Relaxed structures: SbVO4

Films of SbVO4 with (100) faces were cut to different thicknesses. Each has the bulk's composition, and bare surfaces. Indices refer to the conventional cell of the ordered crystal (I-4m2). The in-plane lattice was held at the bulk's, and all atoms relaxed.

The (100) surface of SbVO4 (I-4m2), 3.9 Å film, relaxed in PBEsol:
12
Lattice="3.8889 0 0 0 9.8582 0 0 0 14.9444" pbc="T T F"
O 0 0.285 5.61
Sb 0 6.833 6.012
O 1.944 6.455 6.574
V 0 0.058 7.174
O 0 5.268 7.324
O 1.944 3.283 7.487
O 0 8.212 7.458
O 1.944 0.338 7.62
V 1.944 4.987 7.77
O 0 1.526 8.371
Sb 1.944 1.904 8.932
O 1.944 5.214 9.335
